Trigonal V3InO6 from first principles

This crystal was modelled from V3GaO6 (R3; itself made from V2O3 by substitution) by replacing Ga by In.

Method
VASP relaxed the cell in PBE, with PBE PAW potentials (O, V_sv, In_d), a 520 eV cutoff, Gaussian smearing of 0.1 eV.

Computing times, on virtual CPUs of a shared server
Method | k-points | One run
PBE (VASP) | 6×6×6 | 5.9 min on 16 CPUs
One run is the wall time to compute the 10-atom cell from scratch, at fixed geometry with those k-points, plus any analysis of its bands, orbitals and charges, which differs between methods.

The spins were started parallel, and another order may lie lower.

Structure
data_V3InO6
_symmetry_space_group_name_H-M 'R3'
_symmetry_Int_Tables_number 146
_cell_length_a 6.07
_cell_length_b 6.07
_cell_length_c 21.779
_cell_angle_alpha 90
_cell_angle_beta 90
_cell_angle_gamma 120
loop_
_atom_site_label
_atom_site_fract_x
_atom_site_fract_y
_atom_site_fract_z
O1 0.5187 0.0173 0.2626
O2 0.1633 0.331 0.0777
V1 0 0 0.422
V2 0 0 0.0654
V3 0 0 0.9447
In1 0 0 0.547

V has 3 O at 1.70 to 1.78 Å; In has 3 O at 2.13 Å.

Properties
Band gap (eV): PBE gives 0.05
Formation energy (eV/atom): PBE gives −1.897
Spin moment per atom (μB): PBE gives 0.20
Volume per atom (Å³): PBE gives 23.16

The PBE gap is so narrow that the bands may be crossed or inverted.

Stability
The machine-learned potential MACE-MPA-0 relaxes the crystal into a higher symmetry, or very nearly so.